Relaxed structures: HfZr4N5

One point defect at a time was put into HfZr4N5: Zr vacancy (site 1 of 2); Hf-on-Zr antisite (site 1 of 2). The perfect cell has 30 atoms. Its lattice was held, and the atoms relaxed.

A neutral Zr vacancy (site 1 of 2) in HfZr4N5 (R-3m), 30-atom cell, relaxed in PBE (VASP):
29
Lattice="0 -5.6072 0 4.8559 -2.8036 0 1.6186 0.9345 13.271" pbc="T T T"
N 3.237 -5.695 0.042
N 0.077 -5.562 0.043
N 1.543 -2.76 0.042
Zr 1.669 -4.644 1.293
Zr 4.811 -4.641 1.298
Zr 3.242 -1.923 1.298
N 4.857 -6.54 2.626
N 1.621 -0.935 2.626
N 3.235 -3.739 2.656
Zr 3.235 -5.595 3.978
Zr 1.628 -2.812 3.978
Zr 4.846 -2.809 3.963
N 1.621 -4.671 5.375
N 4.856 -4.675 5.374
N 3.236 -1.868 5.374
Hf 4.857 -6.553 6.642
Hf 1.609 -0.928 6.642
Hf 3.247 -3.732 6.658
N 3.236 -5.608 7.929
N 1.617 -2.804 7.929
N 4.856 -2.804 7.894
Zr 1.554 -4.71 9.33
Zr 4.854 -4.602 9.327
Zr 3.297 -1.906 9.327
N 4.855 -6.465 10.579
N 3.171 -3.777 10.575
N 1.685 -0.974 10.579
Zr 3.237 -5.609 11.923
Zr 1.617 -2.803 11.923

A neutral Hf-on-Zr antisite (site 1 of 2) in HfZr4N5 (R-3m), 30-atom cell, relaxed in PBE (VASP):
30
Lattice="0 -5.6072 0 4.8559 -2.8036 0 1.6186 0.9345 13.271" pbc="T T T"
Zr 1.615 -4.675 1.334
Zr 4.859 -4.675 1.335
Zr 3.237 -1.865 1.335
N 4.856 -6.542 2.658
N 3.239 -3.737 2.657
N 1.618 -0.935 2.658
Zr 3.238 -5.609 3.984
Zr 1.617 -2.802 3.984
Zr 4.858 -2.802 3.986
N 1.619 -4.673 5.367
N 4.855 -4.672 5.367
N 3.237 -1.87 5.367
Hf 4.856 -6.54 6.64
Hf 3.236 -3.739 6.637
Hf 1.62 -0.935 6.64
N 3.238 -5.607 7.905
N 1.619 -2.803 7.905
N 4.855 -2.804 7.908
Zr 1.623 -4.67 9.287
Zr 4.855 -4.678 9.285
Zr 3.233 -1.867 9.285
N 4.855 -6.573 10.631
N 3.265 -3.722 10.632
N 1.591 -0.92 10.631
Zr 3.237 -5.607 11.933
Zr 1.619 -2.804 11.933
Hf 4.856 -2.804 11.936
N 4.857 -4.643 13.251
N 3.264 -1.883 13.251
N 6.448 -1.885 13.25
